Relaxed structures: Rb2Se

Superlattices of Rb2Se and Cs2Se were built with (001) interfaces. Each has n planes of Rb and then n of Cs, and n was varied. Each stands free: its atoms and lattice relaxed, so the two kinds of layer share one in-plane lattice. The two pure crystals are given unstrained, in the same structure.

CsRbSe (P4/nmm), 1 + 1 superlattice, relaxed in PBE (GPAW):
{"group": "P4/nmm", "origin": 2, "cell": {"a": 5.87, "c": 8.305}, "sites": [["Cs", "2a", 0.25, 0.75, 0], ["Rb", "2b", 0.25, 0.75, 0.5], ["Se", "2c", 0.25, 0.25, 0.2628]]}

CsRbSe (P4/nmm), 1 + 1 superlattice, relaxed in r2SCAN (GPAW):
{"group": "P4/nmm", "origin": 2, "cell": {"a": 5.831, "c": 8.247}, "sites": [["Cs", "2a", 0.25, 0.75, 0], ["Rb", "2b", 0.25, 0.75, 0.5], ["Se", "2c", 0.25, 0.25, 0.2641]]}

CsRbSe (P4/nmm), 3 + 3 superlattice, relaxed in PBEsol (VASP):
{"group": "P4/nmm", "origin": 2, "cell": {"a": 5.744, "c": 24.424}, "sites": [["Cs", "2a", 0.25, 0.75, 0], ["Cs", "4f", 0.25, 0.75, 0.1729], ["Rb", "2b", 0.25, 0.75, 0.5], ["Rb", "4f", 0.25, 0.75, 0.3395], ["Se", "2c", 0.25, 0.25, 0.2603], ["Se", "2c", 0.25, 0.25, 0.5803], ["Se", "2c", 0.25, 0.25, 0.9136]]}

CsRbSe (P4/mmm), 4 + 4 superlattice, relaxed in PBEsol (VASP):
{"group": "P4/mmm", "cell": {"a": 5.743, "c": 32.563}, "sites": [["Cs", "4i", 0, 0.5, 0.0649], ["Cs", "4i", 0, 0.5, 0.1946], ["Rb", "4i", 0, 0.5, 0.3195], ["Rb", "4i", 0, 0.5, 0.4398], ["Se", "1a", 0, 0, 0], ["Se", "1b", 0, 0, 0.5], ["Se", "2g", 0, 0, 0.2601], ["Se", "2h", 0.5, 0.5, 0.1297], ["Se", "2h", 0.5, 0.5, 0.3796]]}

Cs2Se (Fm-3m), relaxed in PBEsol (VASP):
{"group": "Fm-3m", "cell": {"a": 8.302}, "sites": [["Cs", "8c", 0.25, 0.25, 0.25], ["Se", "4a", 0, 0, 0]]}

Cs2Se (Fm-3m), relaxed in PBE (GPAW):
{"group": "Fm-3m", "cell": {"a": 8.506}, "sites": [["Cs", "8c", 0.25, 0.25, 0.25], ["Se", "4a", 0, 0, 0]]}
